Relaxed structures: LaCoO3

One point defect at a time was put into LaCoO3: O vacancy; La vacancy; Li interstitial. The perfect cell has 40 atoms. Its lattice was held, and the atoms relaxed.

A neutral O vacancy in LaCoO3 (R-3c), 40-atom cell, spin-polarized, relaxed in r2SCAN:
39
Lattice="-3.0061 -5.4226 4.4118 -6.1916 0 -4.4237 3.0061 -5.4226 -4.4118" pbc="T T T"
O -3.156 -5.548 -5.718
O -5.441 -7.089 -5.49
La -5.425 -4.075 -5.545
O -3.046 -8.231 -5.312
O 1.473 -5.548 -5.323
O -2.872 -2.893 -5.275
Co -3.872 -6.784 -4.411
Co -3.872 -1.368 -4.417
O -4.745 -5.324 -3.557
O -4.732 -10.693 -3.473
O -2.33 -6.468 -3.369
La 2.255 -6.764 -3.309
O 0.043 -5.271 -3.156
La -2.368 -4.071 -3.226
O -4.543 -2.622 -3.123
O -4.44 -8.042 -3.037
Co -5.368 -9.465 -2.194
Co -0.816 -6.79 -2.213
Co -5.41 -4.065 -2.234
Co -0.817 -1.361 -2.219
O -1.817 -8.316 -1.355
O -6.241 -5.518 -1.312
O -1.643 -2.809 -1.318
La 0.736 -9.498 -1.085
La -3.847 -6.721 -1.109
O -3.847 -4.289 -1.109
O 0.753 -1.667 -1.14
La -3.847 -1.426 -1.109
O -1.454 -5.518 -0.906
Co -2.327 -9.465 -0.023
Co -2.284 -4.065 0.016
O -3.255 -8.042 0.819
O -3.151 -2.622 0.906
La -5.326 -4.071 1.008
O -0.752 -9.136 1.103
La -0.752 -6.752 1.103
O -0.752 -3.762 1.103
O -5.365 -6.468 1.152
O -2.95 -5.324 1.339

A neutral O vacancy in LaCoO3 (R-3c), 40-atom cell, spin-polarized, relaxed in PBEsol (doubtful):
39
Lattice="-2.9614 -5.4028 4.3835 -6.1353 0 -4.4197 2.9614 -5.4028 -4.3835" pbc="T T T"
O -3.023 -5.559 -5.676
O -5.436 -1.619 -5.45
O 1.33 -5.559 -5.319
O -2.995 -2.88 -5.26
Co -3.851 -6.753 -4.405
O -4.725 -5.249 -3.586
O -4.572 -10.627 -3.489
O -0.155 -7.951 -3.55
La 2.221 -6.709 -3.288
O -2.37 -6.47 -3.247
La -2.389 -4.058 -3.25
O -4.536 -7.965 -3.065
O -0.083 -5.224 -3.123
O -4.499 -2.549 -3.061
Co -5.335 -9.445 -2.217
Co -0.811 -6.759 -2.201
Co -5.355 -4.049 -2.237
Co -0.803 -1.351 -2.207
O -1.66 -8.283 -1.351
O -6.194 -5.549 -1.393
O -1.621 -2.857 -1.346
O 0.782 -7.022 -1.161
La -3.808 -6.726 -1.114
O -3.808 -4.337 -1.114
La -8.308 -4.041 -1.126
La 0.692 -4.041 -1.102
La -3.808 -1.379 -1.114
O -5.995 -2.857 -0.882
O -1.422 -5.549 -0.835
Co -2.281 -9.445 -0.011
Co -6.805 -6.759 -0.027
Co -2.261 -4.049 0.009
O -3.08 -7.965 0.837
O -5.246 -6.47 1.02
La -5.227 -4.058 1.022
O -0.74 -9.271 1.096
La -0.74 -6.775 1.096
O -0.74 -3.689 1.096
O -2.891 -5.249 1.358

A neutral La vacancy in LaCoO3 (R-3c), 40-atom cell, spin-polarized, relaxed in r2SCAN:
{"group": "R32", "cell": {"a": 10.845, "c": 12.973}, "sites": [["Co", "6c", 0, 0, 0.256], ["Co", "18f", 0.0052, 0.5025, 0.2483], ["La", "3a", 0, 0, 0], ["La", "9d", 0, 0.4997, 0], ["La", "9e", 0, 0.5029, 0.5], ["O", "9d", 0, 0.2303, 0], ["O", "9d", 0, 0.7326, 0], ["O", "9e", 0, 0.2757, 0.5], ["O", "9e", 0, 0.7575, 0.5], ["O", "18f", 0.0652, 0.899, 0.1664], ["O", "18f", 0.0656, 0.1745, 0.6731]]}

A neutral La vacancy in LaCoO3 (R-3c), 40-atom cell, spin-polarized, relaxed in PBEsol:
{"group": "R32", "cell": {"a": 10.806, "c": 12.818}, "sites": [["Co", "6c", 0, 0, 0.2569], ["Co", "18f", 0.0086, 0.5041, 0.2476], ["La", "3a", 0, 0, 0], ["La", "9d", 0, 0.4993, 0], ["La", "9e", 0, 0.5034, 0.5], ["O", "9d", 0, 0.2292, 0], ["O", "9d", 0, 0.7283, 0], ["O", "9e", 0, 0.2771, 0.5], ["O", "9e", 0, 0.7623, 0.5], ["O", "18f", 0.0625, 0.1742, 0.6746], ["O", "18f", 0.0625, 0.8972, 0.1662]]}

A neutral Li interstitial in LaCoO3 (R-3c), 40-atom cell, spin-polarized, relaxed in r2SCAN:
41
Lattice="-3.0061 -5.4226 4.4118 -6.1916 0 -4.4237 3.0061 -5.4226 -4.4118" pbc="T T T"
Co -2.434 -4.059 -6.602
O -3.246 -5.545 -5.673
O -0.786 -4.394 -5.584
O -3.336 -8.189 -5.549
La -5.427 -4.145 -5.521
O -5.363 -1.761 -5.492
O -2.976 -2.767 -5.21
O 1.504 -5.742 -5.042
Co -3.959 -6.736 -4.43
Co 0.675 -4.11 -4.393
Co -3.889 -1.344 -4.378
La -2.683 -9.269 -3.606
O -2.332 -6.731 -3.46
O -4.556 -5.278 -3.392
La -2.342 -4.148 -3.35
La -6.854 -1.437 -3.252
O -4.671 -7.946 -3.17
O -0.12 -5.171 -3.055
O -4.49 -2.578 -3.036
Co -0.845 -6.835 -2.211
Co -5.414 -4.059 -2.245
Co -0.737 -1.56 -2.172
O -1.563 -8.577 -1.452
O -1.696 -3.015 -1.379
O -6.313 -5.487 -1.331
La 0.701 -9.417 -1.072
La -3.974 -6.701 -1.092
La -3.762 -1.394 -1.081
O 0.616 -6.844 -0.966
O -1.776 -5.672 -0.907
O -4.033 -4.21 -0.915
Co -2.342 -4.103 0.023
O -3.12 -7.982 0.717
O -7.817 -5.312 0.811
O -0.63 -3.934 0.909
O -2.89 -2.54 0.93
O -0.837 -9.189 1.132
La -0.835 -6.724 1.121
O -5.382 -6.332 1.168
O -2.943 -5.257 1.446
Li -4.518 -4.987 2.315

A neutral Li interstitial in LaCoO3 (R-3c), 40-atom cell, spin-polarized, relaxed in PBEsol (doubtful):
41
Lattice="-2.9614 -5.4028 4.3835 -6.1353 0 -4.4197 2.9614 -5.4028 -4.3835" pbc="T T T"
Co -2.412 -4.048 -6.577
O -3.255 -5.524 -5.749
O -3.384 -8.164 -5.582
O -0.792 -4.449 -5.585
La -5.324 -4.156 -5.503
O -5.363 -1.803 -5.494
O -2.962 -2.844 -5.183
Co -3.925 -6.702 -4.426
Co -3.861 -1.346 -4.368
Co 0.65 -4.084 -4.35
O -4.777 -10.631 -3.599
La -2.715 -9.203 -3.641
O -2.217 -6.735 -3.554
O -4.398 -5.257 -3.323
La -2.269 -4.168 -3.327
La -6.745 -1.468 -3.273
O -4.636 -7.894 -3.08
O -0.056 -5.229 -2.994
O -4.452 -2.555 -3.033
Co -5.355 -4.052 -2.258
Co -0.844 -6.81 -2.208
Co -0.752 -1.489 -2.154
O -1.635 -8.445 -1.48
O -1.657 -2.964 -1.399
O -6.255 -5.469 -1.324
La 0.627 -9.329 -1.065
La -3.96 -6.658 -1.083
La -3.687 -1.435 -1.082
O -1.809 -5.666 -0.997
O 0.515 -6.83 -0.868
O -3.989 -4.12 -0.887
O -1.421 -0.328 -0.665
Co -2.299 -4.089 0.016
O -3.13 -7.938 0.754
O -0.588 -4.031 0.851
O -2.773 -2.525 1.016
O -0.775 -9.089 1.108
La -0.857 -6.683 1.129
O -5.285 -6.321 1.149
O -2.949 -5.257 1.449
Li -4.57 -4.918 2.297
